Relaxed structures: Cd7HgSe7Te

In Cd7HgSe7Te, every Cd atom was replaced by Zn or Pb. Each began in the structure of Cd7HgSe7Te, and the atoms and the lattice relaxed within its symmetry.

Cd7HgSe7Te (P3m1), relaxed in PBEsol (VASP):
{"group": "P3m1", "cell": {"a": 4.347, "c": 28.423}, "sites": [["Cd", "1b", "1/3", "2/3", 0.0047], ["Cd", "1b", "1/3", "2/3", 0.4973], ["Cd", "1b", "1/3", "2/3", 0.7429], ["Cd", "1c", "2/3", "1/3", 0.1273], ["Cd", "1c", "2/3", "1/3", 0.3746], ["Cd", "1c", "2/3", "1/3", 0.62], ["Cd", "1c", "2/3", "1/3", 0.8824], ["Hg", "1b", "1/3", "2/3", 0.2513], ["Se", "1b", "1/3", "2/3", 0.0975], ["Se", "1b", "1/3", "2/3", 0.345], ["Se", "1b", "1/3", "2/3", 0.5905], ["Se", "1c", "2/3", "1/3", 0.2203], ["Se", "1c", "2/3", "1/3", 0.4678], ["Se", "1c", "2/3", "1/3", 0.7133], ["Se", "1c", "2/3", "1/3", 0.9747], ["Te", "1b", "1/3", "2/3", 0.8421]]}

Zn7HgSe7Te (P3m1), relaxed in PBEsol (VASP):
{"group": "P3m1", "cell": {"a": 4.057, "c": 26.789}, "sites": [["Hg", "1b", "1/3", "2/3", 0.2545], ["Se", "1b", "1/3", "2/3", 0.0914], ["Se", "1b", "1/3", "2/3", 0.3523], ["Se", "1b", "1/3", "2/3", 0.5934], ["Se", "1c", "2/3", "1/3", 0.2114], ["Se", "1c", "2/3", "1/3", 0.4727], ["Se", "1c", "2/3", "1/3", 0.7141], ["Se", "1c", "2/3", "1/3", 0.9708], ["Te", "1b", "1/3", "2/3", 0.8413], ["Zn", "1b", "1/3", "2/3", 0.0001], ["Zn", "1b", "1/3", "2/3", 0.502], ["Zn", "1b", "1/3", "2/3", 0.7434], ["Zn", "1c", "2/3", "1/3", 0.1203], ["Zn", "1c", "2/3", "1/3", 0.3811], ["Zn", "1c", "2/3", "1/3", 0.6227], ["Zn", "1c", "2/3", "1/3", 0.88]]}

Pb7HgSe7Te (P3m1), unstable to distortion according to a learned potential, relaxed in PBEsol (VASP):
{"group": "P3m1", "cell": {"a": 5.132, "c": 24.503}, "sites": [["Hg", "1b", "1/3", "2/3", 0.237], ["Pb", "1b", "1/3", "2/3", 0.4797], ["Pb", "1b", "1/3", "2/3", 0.728], ["Pb", "1b", "1/3", "2/3", 0.9944], ["Pb", "1c", "2/3", "1/3", 0.1162], ["Pb", "1c", "2/3", "1/3", 0.3552], ["Pb", "1c", "2/3", "1/3", 0.6065], ["Pb", "1c", "2/3", "1/3", 0.8631], ["Se", "1b", "1/3", "2/3", 0.118], ["Se", "1b", "1/3", "2/3", 0.3536], ["Se", "1b", "1/3", "2/3", 0.6045], ["Se", "1c", "2/3", "1/3", 0.2348], ["Se", "1c", "2/3", "1/3", 0.4811], ["Se", "1c", "2/3", "1/3", 0.7326], ["Se", "1c", "2/3", "1/3", 0.9868], ["Te", "1b", "1/3", "2/3", 0.8601]]}

Zn7HgSe7Te (P3m1), held on the lattice of Cd7HgSe7Te, relaxed in r2SCAN (VASP):
{"group": "P3m1", "cell": {"a": 4.385, "c": 28.619}, "sites": [["Hg", "1b", "1/3", "2/3", 0.2516], ["Se", "1b", "1/3", "2/3", 0.0915], ["Se", "1b", "1/3", "2/3", 0.3519], ["Se", "1b", "1/3", "2/3", 0.5934], ["Se", "1c", "2/3", "1/3", 0.2122], ["Se", "1c", "2/3", "1/3", 0.4727], ["Se", "1c", "2/3", "1/3", 0.714], ["Se", "1c", "2/3", "1/3", 0.9705], ["Te", "1b", "1/3", "2/3", 0.843], ["Zn", "1b", "1/3", "2/3", 0.0004], ["Zn", "1b", "1/3", "2/3", 0.5023], ["Zn", "1b", "1/3", "2/3", 0.7435], ["Zn", "1c", "2/3", "1/3", 0.121], ["Zn", "1c", "2/3", "1/3", 0.3815], ["Zn", "1c", "2/3", "1/3", 0.623], ["Zn", "1c", "2/3", "1/3", 0.8794]]}

Zn7HgSe7Te (P3m1), held on the lattice of Cd7HgSe7Te, relaxed in PBEsol (VASP):
{"group": "P3m1", "cell": {"a": 4.347, "c": 28.423}, "sites": [["Hg", "1b", "1/3", "2/3", 0.2516], ["Se", "1b", "1/3", "2/3", 0.0921], ["Se", "1b", "1/3", "2/3", 0.351], ["Se", "1b", "1/3", "2/3", 0.593], ["Se", "1c", "2/3", "1/3", 0.2128], ["Se", "1c", "2/3", "1/3", 0.472], ["Se", "1c", "2/3", "1/3", 0.7141], ["Se", "1c", "2/3", "1/3", 0.9711], ["Te", "1b", "1/3", "2/3", 0.8433], ["Zn", "1b", "1/3", "2/3", 0.0012], ["Zn", "1b", "1/3", "2/3", 0.5015], ["Zn", "1b", "1/3", "2/3", 0.7433], ["Zn", "1c", "2/3", "1/3", 0.1216], ["Zn", "1c", "2/3", "1/3", 0.3805], ["Zn", "1c", "2/3", "1/3", 0.6223], ["Zn", "1c", "2/3", "1/3", 0.8803]]}
